Relaxed structures: BaSrTiSe4

In BaSrTiSe4, a fraction x of the Se atoms was replaced by Te. Every composition used one cell of 14 atoms with 8 of these sites, and the atoms and the lattice relaxed.

BaSrTiSe4 (P21/m), relaxed in PBE0+SOC (our DFT code):
{"group": "P2_1/m", "cell": {"a": 7.119, "b": 7.065, "c": 8.962, "beta": 108.13}, "sites": [["Ba", "2e", 0.2309, 0.75, 0.4313], ["Se", "2e", 0.0793, 0.25, 0.3633], ["Se", "2e", 0.0945, 0.25, 0.9243], ["Se", "4f", 0.4979, 0.0057, 0.75], ["Sr", "2e", 0.2783, 0.75, 0.9505], ["Ti", "2e", 0.2757, 0.25, 0.192]]}

BaSrTiSe4 (P21/m), relaxed in optB88-vdW (CP2K):
{"group": "P2_1/m", "cell": {"a": 7.094, "b": 7.037, "c": 9.062, "beta": 108.36}, "sites": [["Ba", "2e", 0.2282, 0.75, 0.43], ["Se", "2e", 0.085, 0.25, 0.3658], ["Se", "2e", 0.0982, 0.25, 0.924], ["Se", "4f", 0.4881, 0.0095, 0.7499], ["Sr", "2e", 0.2742, 0.75, 0.9497], ["Ti", "2e", 0.2824, 0.25, 0.1931]]}

Ba2Sr2Ti2Te3Se5 (P1), relaxed in PBEsol (our DFT code):
14
Lattice="7.1124 0.2643 -0.0872 0.2593 7.2245 0.1062 -2.8965 0.0258 8.6904" pbc="T T T"
Sr 5.063 1.747 0.398
Se 6.44 5.806 0.661
Ti 1.446 1.819 1.687
Te 3.089 3.801 2.144
Se 3.183 7.29 2.324
Se -0.438 1.739 3.123
Ba 0.671 5.576 3.731
Ba 3.995 1.99 4.961
Te 4.899 5.562 5.407
Te 1.184 0.372 6.298
Se 1.472 3.804 6.674
Ti 2.937 5.589 7.094
Se -2.009 1.682 8.101
Sr -0.605 5.826 8.363

Ba2Sr2Ti2Te3Se5 (P1), relaxed in r2SCAN (our DFT code):
14
Lattice="7.3255 0.2988 -0.0272 0.2948 7.4462 0.1171 -2.9094 0.0253 8.7247" pbc="T T T"
Sr 5.222 1.801 0.469
Se 6.701 6.022 0.726
Ti 1.465 1.858 1.688
Te 3.096 3.88 2.139
Se 3.265 7.555 2.323
Se -0.433 1.745 3.123
Ba 0.76 5.802 3.793
Ba 4.143 2.104 5.015
Te 5.133 5.756 5.506
Te 1.352 0.367 6.397
Se 1.69 3.979 6.785
Ti 3.151 5.783 7.199
Se -2.038 1.703 8.14
Sr -0.53 6.038 8.399

BaSrTiTe2Se2 (P21), relaxed in HSE06 (our DFT code):
{"group": "P2_1", "cell": {"a": 7.463, "b": 7.453, "c": 9.272, "beta": 110.0}, "sites": [["Ba", "2a", 0.2408, 0.7541, 0.4278], ["Se", "2a", 0.077, 0.1996, 0.9294], ["Se", "2a", 0.5, 0.0068, 0.2549], ["Sr", "2a", 0.2691, 0.7936, 0.9543], ["Te", "2a", 0.0882, 0.2428, 0.3783], ["Te", "2a", 0.4994, 0.0156, 0.7604], ["Ti", "2a", 0.2727, 0.2375, 0.1859]]}

BaSrTiTe2Se2 (P21), relaxed in PBEsol (our DFT code):
{"group": "P2_1", "cell": {"a": 7.241, "b": 7.25, "c": 9.221, "beta": 110.1}, "sites": [["Ba", "2a", 0.2398, 0.7525, 0.4254], ["Se", "2a", 0.0798, 0.2032, 0.9267], ["Se", "2a", 0.4858, 0.5031, 0.7464], ["Sr", "2a", 0.2716, 0.7843, 0.9548], ["Te", "2a", 0.0922, 0.2451, 0.3811], ["Te", "2a", 0.4826, 0.0217, 0.7535], ["Ti", "2a", 0.2793, 0.2401, 0.1865]]}

BaSrTiTe2Se2 (P21), relaxed in r2SCAN (our DFT code):
{"group": "P2_1", "cell": {"a": 7.465, "b": 7.466, "c": 9.274, "beta": 109.89}, "sites": [["Ba", "2a", 0.2406, 0.7536, 0.4277], ["Se", "2a", 0.0764, 0.201, 0.9281], ["Se", "2a", 0.4979, 0.5066, 0.7474], ["Sr", "2a", 0.2691, 0.792, 0.9538], ["Te", "2a", 0.0892, 0.2423, 0.3789], ["Te", "2a", 0.498, 0.0165, 0.7605], ["Ti", "2a", 0.274, 0.238, 0.1852]]}

BaSrTiTe2Se2 (P21), relaxed in PBE0+SOC (our DFT code):
{"group": "P2_1", "cell": {"a": 7.458, "b": 7.45, "c": 9.271, "beta": 109.99}, "sites": [["Ba", "2a", 0.2409, 0.7539, 0.4277], ["Se", "2a", 0.0773, 0.2005, 0.9293], ["Se", "2a", 0.4997, 0.5065, 0.7452], ["Sr", "2a", 0.269, 0.7933, 0.9545], ["Te", "2a", 0.0883, 0.243, 0.3784], ["Te", "2a", 0.4989, 0.0154, 0.7603], ["Ti", "2a", 0.2729, 0.2374, 0.1858]]}

BaSrTiTe2Se2 (P21), relaxed in optB88-vdW (CP2K):
{"group": "P2_1", "cell": {"a": 7.403, "b": 7.394, "c": 9.298, "beta": 109.56}, "sites": [["Ba", "2a", 0.2416, 0.753, 0.4263], ["Se", "2a", 0.0822, 0.2108, 0.9252], ["Se", "2a", 0.4884, 0.5035, 0.7513], ["Sr", "2a", 0.2663, 0.7805, 0.952], ["Te", "2a", 0.0924, 0.2443, 0.3795], ["Te", "2a", 0.488, 0.0184, 0.7587], ["Ti", "2a", 0.279, 0.2395, 0.1853]]}

Ba2Sr2Ti2Te7Se (P1), relaxed in r2SCAN (our DFT code):
14
Lattice="7.5725 -0.1541 0.0395 -0.153 7.567 -0.0496 -2.9249 0.0007 8.9613" pbc="T T T"
Sr 5.303 2.039 0.428
Te 6.545 5.448 0.769
Ti 1.467 1.831 1.702
Te 2.961 7.449 2.121
Te 3.067 3.797 2.286
Te -0.542 1.877 3.347
Ba 0.486 5.548 3.911
Ba 3.956 1.848 5.105
Te 4.988 5.525 5.602
Se 1.538 3.696 6.743
Te 1.515 -0.038 6.823
Ti 2.973 5.518 7.245
Te -2.005 1.979 8.151
Sr -0.79 5.378 8.423

BaSrTiTe4 (P21/m), relaxed in PBEsol (our DFT code):
{"group": "P2_1/m", "cell": {"a": 7.397, "b": 7.379, "c": 9.462, "beta": 108.22}, "sites": [["Ba", "2e", 0.2415, 0.75, 0.4308], ["Sr", "2e", 0.2742, 0.75, 0.9507], ["Te", "2e", 0.0819, 0.25, 0.375], ["Te", "2e", 0.0953, 0.25, 0.9143], ["Te", "4f", 0.4779, 0.0125, 0.7465], ["Ti", "2e", 0.2791, 0.25, 0.1928]]}

BaSrTiTe4 (P21/m), relaxed in r2SCAN (our DFT code):
{"group": "P2_1/m", "cell": {"a": 7.627, "b": 7.629, "c": 9.502, "beta": 107.84}, "sites": [["Ba", "2e", 0.2433, 0.75, 0.4335], ["Sr", "2e", 0.2734, 0.75, 0.9482], ["Te", "2e", 0.0808, 0.25, 0.373], ["Te", "2e", 0.0896, 0.25, 0.9147], ["Te", "4f", 0.4906, 0.0077, 0.7513], ["Ti", "2e", 0.2744, 0.25, 0.1907]]}

BaSrTiTe4 (P21/m), relaxed in PBE0+SOC (our DFT code):
{"group": "P2_1/m", "cell": {"a": 7.59, "b": 7.598, "c": 9.5, "beta": 107.91}, "sites": [["Ba", "2e", 0.2433, 0.75, 0.433], ["Sr", "2e", 0.2736, 0.75, 0.9488], ["Te", "2e", 0.0807, 0.25, 0.3725], ["Te", "2e", 0.091, 0.25, 0.9154], ["Te", "4f", 0.4903, 0.0073, 0.7505], ["Ti", "2e", 0.2739, 0.25, 0.1907]]}

BaSrTiTe4 (P21/m), relaxed in optB88-vdW (CP2K):
{"group": "P2_1/m", "cell": {"a": 7.621, "b": 7.582, "c": 9.44, "beta": 107.65}, "sites": [["Ba", "2e", 0.2482, 0.75, 0.4344], ["Sr", "2e", 0.2673, 0.75, 0.9469], ["Te", "2e", 0.0827, 0.25, 0.3761], ["Te", "2e", 0.0893, 0.25, 0.9118], ["Te", "4f", 0.4873, 0.0089, 0.7539], ["Ti", "2e", 0.2748, 0.25, 0.1896]]}
